Relaxed structures: ZnInGaO4

One point defect at a time was put into ZnInGaO4: Ga vacancy; In-on-Ga antisite; Ga-on-Zn antisite. The perfect cell has 28 atoms. Its lattice was held, and the atoms relaxed.

A neutral In-on-Ga antisite in ZnInGaO4 (R3m), 28-atom cell, relaxed in PBEsol:
{"group": "R3m", "cell": {"a": 6.63, "c": 25.751}, "sites": [["Ga", "9b", 0.1673, 0.3345, 0.5466], ["In", "3a", 0, 0, 0.2118], ["In", "3a", 0, 0, 0.9984], ["In", "9b", 0.1675, 0.3351, 0.3313], ["O", "3a", 0, 0, 0.1301], ["O", "3a", 0, 0, 0.2925], ["O", "3a", 0, 0, 0.7051], ["O", "3a", 0, 0, 0.8789], ["O", "9b", 0.1672, 0.3344, 0.0383], ["O", "9b", 0.168, 0.3361, 0.6228], ["O", "9b", 0.1681, 0.3363, 0.4693], ["O", "9b", 0.1776, 0.3553, 0.2119], ["Zn", "3a", 0, 0, 0.7811], ["Zn", "9b", 0.1698, 0.3395, 0.1139]]}

A neutral Ga-on-Zn antisite in ZnInGaO4 (R3m), 28-atom cell, relaxed in PBEsol:
{"group": "R3m", "cell": {"a": 6.63, "c": 25.751}, "sites": [["Ga", "3a", 0, 0, 0.2124], ["Ga", "3a", 0, 0, 0.7821], ["Ga", "9b", 0.0006, 0.5003, 0.2144], ["In", "3a", 0, 0, 0.9985], ["In", "9b", 0.0021, 0.501, 0.9979], ["O", "3a", 0, 0, 0.1359], ["O", "3a", 0, 0, 0.2876], ["O", "3a", 0, 0, 0.7087], ["O", "3a", 0, 0, 0.8774], ["O", "9b", 0.0023, 0.5012, 0.2896], ["O", "9b", 0.1674, 0.3348, 0.0389], ["O", "9b", 0.1686, 0.3373, 0.209], ["O", "9b", 0.1741, 0.3481, 0.468], ["Zn", "9b", 0.0024, 0.5012, 0.7815]]}
